Relaxed structures: Hg2Mg4S2Te3Se

Superlattices of Hg2Mg4S2Te3Se and Cd2Mg4S2Te3Se were built with (001) interfaces. Each has n planes of Hg and then n of Cd, and n was varied. Indices refer to the conventional cell of the ordered crystal (Cm). Each stands free: its atoms and lattice relaxed, so the two kinds of layer share one in-plane lattice. The two pure crystals are given unstrained, in the same structure.

Hg2Mg4S2Te3Se (Cm), relaxed in HSE06 (VASP):
{"group": "Cm", "cell": {"a": 22.593, "b": 4.366, "c": 7.552, "beta": 109.48}, "sites": [["Hg", "2a", 0.3345, 0.5, 0.5124], ["Hg", "2a", 0.3365, 0, 0.9941], ["Mg", "2a", 0.0059, 0, 0.0044], ["Mg", "2a", 0.0139, 0.5, 0.5144], ["Mg", "2a", 0.153, 0, 0.4848], ["Mg", "2a", 0.1539, 0.5, 0.9876], ["S", "2a", 0.0387, 0, 0.3697], ["S", "2a", 0.0387, 0.5, 0.8737], ["Se", "2a", 0.384, 0.5, 0.8851], ["Te", "2a", 0.203, 0.5, 0.3711], ["Te", "2a", 0.2038, 0, 0.8682], ["Te", "2a", 0.3842, 0, 0.3845]]}

CdHgMg4S2Te3Se (Cm), 1 + 1 superlattice, relaxed in PBEsol (VASP) (doubtful: the cells may differ in a second way, such as a distortion that only some of them made, so their differences needn't come from the stated change):
{"group": "Cm", "cell": {"a": 22.473, "b": 4.346, "c": 7.5, "beta": 109.4}, "sites": [["Cd", "2a", 0.1636, 0.5, 0.0127], ["Hg", "2a", 0.1645, 0, 0.4886], ["Mg", "2a", 0.3464, 0, 0.0108], ["Mg", "2a", 0.3473, 0.5, 0.514], ["Mg", "2a", 0.4859, 0, 0.4842], ["Mg", "2a", 0.494, 0.5, 0.9943], ["S", "2a", 0.4621, 0.5, 0.6301], ["S", "2a", 0.4621, 0, 0.1254], ["Se", "2a", 0.1164, 0, 0.114], ["Te", "2a", 0.116, 0.5, 0.6208], ["Te", "2a", 0.2956, 0.5, 0.1293], ["Te", "2a", 0.2961, 0, 0.626]]}

CdHgMg4S2Te3Se (Cm), 1 + 1 superlattice, relaxed in r2SCAN (VASP) (doubtful: the cells may differ in a second way, such as a distortion that only some of them made, so their differences needn't come from the stated change):
{"group": "Cm", "cell": {"a": 22.618, "b": 4.362, "c": 7.528, "beta": 109.35}, "sites": [["Cd", "2a", 0.3366, 0, 0.9869], ["Hg", "2a", 0.3342, 0.5, 0.5096], ["Mg", "2a", 0.006, 0, 0.0056], ["Mg", "2a", 0.0135, 0.5, 0.5156], ["Mg", "2a", 0.1527, 0, 0.4871], ["Mg", "2a", 0.1538, 0.5, 0.9886], ["S", "2a", 0.0387, 0, 0.3712], ["S", "2a", 0.0388, 0.5, 0.8753], ["Se", "2a", 0.3847, 0.5, 0.8863], ["Te", "2a", 0.2026, 0.5, 0.3728], ["Te", "2a", 0.2042, 0, 0.8707], ["Te", "2a", 0.3842, 0, 0.3803]]}

CdHgMg4S2Te3Se (Cm), 2 + 2 superlattice, relaxed in HSE06 (VASP):
{"group": "Cm", "cell": {"a": 22.616, "b": 4.359, "c": 15.076, "beta": 109.41}, "sites": [["Cd", "2a", 0.3352, 0.5, 0.7575], ["Cd", "2a", 0.3367, 0, 0.4954], ["Hg", "2a", 0.3342, 0.5, 0.2564], ["Hg", "2a", 0.3363, 0, 0.9966], ["Mg", "2a", 0.0058, 0, 0.5024], ["Mg", "2a", 0.0062, 0, 0.0024], ["Mg", "2a", 0.0131, 0.5, 0.7568], ["Mg", "2a", 0.0136, 0.5, 0.2572], ["Mg", "2a", 0.1527, 0, 0.7417], ["Mg", "2a", 0.1527, 0, 0.2429], ["Mg", "2a", 0.1534, 0.5, 0.4939], ["Mg", "2a", 0.154, 0.5, 0.9937], ["S", "2a", 0.0385, 0.5, 0.4368], ["S", "2a", 0.0386, 0, 0.185], ["S", "2a", 0.0387, 0, 0.6848], ["S", "2a", 0.039, 0.5, 0.9371], ["Se", "2a", 0.3841, 0.5, 0.4436], ["Se", "2a", 0.3846, 0.5, 0.9423], ["Te", "2a", 0.2029, 0.5, 0.1858], ["Te", "2a", 0.2034, 0.5, 0.6856], ["Te", "2a", 0.2039, 0, 0.4346], ["Te", "2a", 0.204, 0, 0.9338], ["Te", "2a", 0.3841, 0, 0.1921], ["Te", "2a", 0.3841, 0, 0.6915]]}

CdHgMg4S2Te3Se (Cm), 2 + 2 superlattice, relaxed in PBEsol (VASP):
{"group": "Cm", "cell": {"a": 22.465, "b": 4.348, "c": 15.003, "beta": 109.35}, "sites": [["Cd", "2a", 0.3355, 0.5, 0.7573], ["Cd", "2a", 0.3365, 0, 0.4957], ["Hg", "2a", 0.335, 0.5, 0.2575], ["Hg", "2a", 0.3366, 0, 0.9964], ["Mg", "2a", 0.0058, 0, 0.5024], ["Mg", "2a", 0.0064, 0, 0.0023], ["Mg", "2a", 0.0137, 0.5, 0.757], ["Mg", "2a", 0.0143, 0.5, 0.2574], ["Mg", "2a", 0.1526, 0, 0.2425], ["Mg", "2a", 0.1527, 0, 0.7415], ["Mg", "2a", 0.1534, 0.5, 0.494], ["Mg", "2a", 0.1539, 0.5, 0.9938], ["S", "2a", 0.0377, 0.5, 0.4367], ["S", "2a", 0.0378, 0, 0.1844], ["S", "2a", 0.038, 0, 0.6843], ["S", "2a", 0.0383, 0.5, 0.9368], ["Se", "2a", 0.3834, 0.5, 0.4443], ["Se", "2a", 0.384, 0.5, 0.9416], ["Te", "2a", 0.2036, 0.5, 0.1862], ["Te", "2a", 0.2043, 0.5, 0.6861], ["Te", "2a", 0.2043, 0, 0.4347], ["Te", "2a", 0.2044, 0, 0.934], ["Te", "2a", 0.3838, 0, 0.6913], ["Te", "2a", 0.384, 0, 0.1919]]}

CdHgMg4S2Te3Se (Cm), 2 + 2 superlattice, relaxed in r2SCAN (VASP):
{"group": "Cm", "cell": {"a": 22.613, "b": 4.362, "c": 15.064, "beta": 109.32}, "sites": [["Cd", "2a", 0.335, 0.5, 0.7576], ["Cd", "2a", 0.3367, 0, 0.4952], ["Hg", "2a", 0.3336, 0.5, 0.2565], ["Hg", "2a", 0.3361, 0, 0.9966], ["Mg", "2a", 0.0059, 0, 0.5025], ["Mg", "2a", 0.0063, 0, 0.0025], ["Mg", "2a", 0.0131, 0.5, 0.7567], ["Mg", "2a", 0.0138, 0.5, 0.2574], ["Mg", "2a", 0.1526, 0, 0.2429], ["Mg", "2a", 0.1527, 0, 0.7415], ["Mg", "2a", 0.1537, 0.5, 0.4939], ["Mg", "2a", 0.1539, 0.5, 0.9934], ["S", "2a", 0.0386, 0, 0.1851], ["S", "2a", 0.0387, 0.5, 0.437], ["S", "2a", 0.0388, 0, 0.6848], ["S", "2a", 0.039, 0.5, 0.937], ["Se", "2a", 0.3846, 0.5, 0.4442], ["Se", "2a", 0.385, 0.5, 0.9422], ["Te", "2a", 0.2024, 0.5, 0.1854], ["Te", "2a", 0.2034, 0.5, 0.6857], ["Te", "2a", 0.2037, 0, 0.9335], ["Te", "2a", 0.2041, 0, 0.4345], ["Te", "2a", 0.3841, 0, 0.6915], ["Te", "2a", 0.3843, 0, 0.1924]]}

Cd2Mg4S2Te3Se (Cm), relaxed in PBEsol (VASP):
{"group": "Cm", "cell": {"a": 22.491, "b": 4.333, "c": 7.494, "beta": 109.38}, "sites": [["Cd", "2a", 0.1633, 0.5, 0.009], ["Cd", "2a", 0.1645, 0, 0.4838], ["Mg", "2a", 0.3465, 0, 0.0122], ["Mg", "2a", 0.3475, 0.5, 0.5161], ["Mg", "2a", 0.4866, 0, 0.486], ["Mg", "2a", 0.494, 0.5, 0.9951], ["S", "2a", 0.462, 0, 0.1264], ["S", "2a", 0.462, 0.5, 0.6313], ["Se", "2a", 0.1163, 0, 0.1139], ["Te", "2a", 0.1163, 0.5, 0.6175], ["Te", "2a", 0.2954, 0.5, 0.1312], ["Te", "2a", 0.2957, 0, 0.6275]]}

Cd2Mg4S2Te3Se (Cm), relaxed in r2SCAN (VASP):
{"group": "Cm", "cell": {"a": 22.626, "b": 4.351, "c": 7.526, "beta": 109.34}, "sites": [["Cd", "2a", 0.3348, 0.5, 0.5159], ["Cd", "2a", 0.3366, 0, 0.9905], ["Mg", "2a", 0.006, 0, 0.005], ["Mg", "2a", 0.013, 0.5, 0.5137], ["Mg", "2a", 0.1525, 0, 0.4842], ["Mg", "2a", 0.1537, 0.5, 0.9874], ["S", "2a", 0.0387, 0, 0.3698], ["S", "2a", 0.0388, 0.5, 0.8742], ["Se", "2a", 0.3846, 0.5, 0.8866], ["Te", "2a", 0.2033, 0.5, 0.3714], ["Te", "2a", 0.2041, 0, 0.8682], ["Te", "2a", 0.3839, 0, 0.3831]]}
